Relaxed structures: AuCu3

In AuCu3, a fraction x of the Au atoms was replaced by Al. Every composition used one cell of 12 atoms with 3 of these sites, and the atoms and the lattice relaxed.

AuCu3 (R-3m), relaxed in r2SCAN (our DFT code):
{"group": "R-3m", "cell": {"a": 5.288, "c": 6.453}, "sites": [["Au", "3a", 0, 0, 0], ["Cu", "9e", 0, 0.5, 0]]}

AuCu3 (R-3m), relaxed in PBEsol (our DFT code):
{"group": "R-3m", "cell": {"a": 5.255, "c": 6.423}, "sites": [["Au", "3a", 0, 0, 0], ["Cu", "9e", 0, 0.5, 0]]}

AuCu3 (R-3m), relaxed in r2SCAN+D4 (our DFT code):
{"group": "R-3m", "cell": {"a": 5.266, "c": 6.429}, "sites": [["Au", "3a", 0, 0, 0], ["Cu", "9e", 0, 0.5, 0]]}

AlAu2Cu9 (P-3m1), relaxed in PBEsol (our DFT code):
{"group": "P-3m1", "cell": {"a": 5.222, "c": 6.396}, "sites": [["Al", "1a", 0, 0, 0], ["Au", "2d", "1/3", "2/3", 0.6615], ["Cu", "3e", 0, 0.5, 0], ["Cu", "6i", 0.1642, 0.3284, 0.3265]]}

AlAu2Cu9 (P-3m1), relaxed in MS-B86bl (VASP):
{"group": "P-3m1", "cell": {"a": 5.234, "c": 6.424}, "sites": [["Al", "1a", 0, 0, 0], ["Au", "2d", "1/3", "2/3", 0.6622], ["Cu", "3e", 0, 0.5, 0], ["Cu", "6i", 0.1633, 0.3267, 0.3274]]}

AlAu2Cu9 (P-3m1), relaxed in r2SCAN+D4 (our DFT code):
{"group": "P-3m1", "cell": {"a": 5.227, "c": 6.397}, "sites": [["Al", "1a", 0, 0, 0], ["Au", "2d", "1/3", "2/3", 0.6599], ["Cu", "3e", 0, 0.5, 0], ["Cu", "6i", 0.1638, 0.3277, 0.3253]]}

AlAu2Cu9 (P-3m1), relaxed in HSE06 (our DFT code):
{"group": "P-3m1", "cell": {"a": 5.302, "c": 6.498}, "sites": [["Al", "1a", 0, 0, 0], ["Au", "2d", "1/3", "2/3", 0.6613], ["Cu", "3e", 0, 0.5, 0], ["Cu", "6i", 0.1643, 0.3285, 0.3269]]}

Al2AuCu9 (P-3m1), relaxed in PBEsol (our DFT code):
{"group": "P-3m1", "cell": {"a": 5.196, "c": 6.322}, "sites": [["Al", "2d", "1/3", "2/3", 0.6677], ["Au", "1a", 0, 0, 0], ["Cu", "3e", 0, 0.5, 0], ["Cu", "6i", 0.1691, 0.3382, 0.339]]}

AlCu3 (R-3m), relaxed in r2SCAN (our DFT code):
{"group": "R-3m", "cell": {"a": 5.144, "c": 6.325}, "sites": [["Al", "3a", 0, 0, 0], ["Cu", "9e", 0, 0.5, 0]]}

AlCu3 (R-3m), relaxed in PBEsol (our DFT code):
{"group": "R-3m", "cell": {"a": 5.13, "c": 6.308}, "sites": [["Al", "3a", 0, 0, 0], ["Cu", "9e", 0, 0.5, 0]]}

AlCu3 (R-3m), relaxed in r2SCAN+D4 (our DFT code):
{"group": "R-3m", "cell": {"a": 5.121, "c": 6.298}, "sites": [["Al", "3a", 0, 0, 0], ["Cu", "9e", 0, 0.5, 0]]}
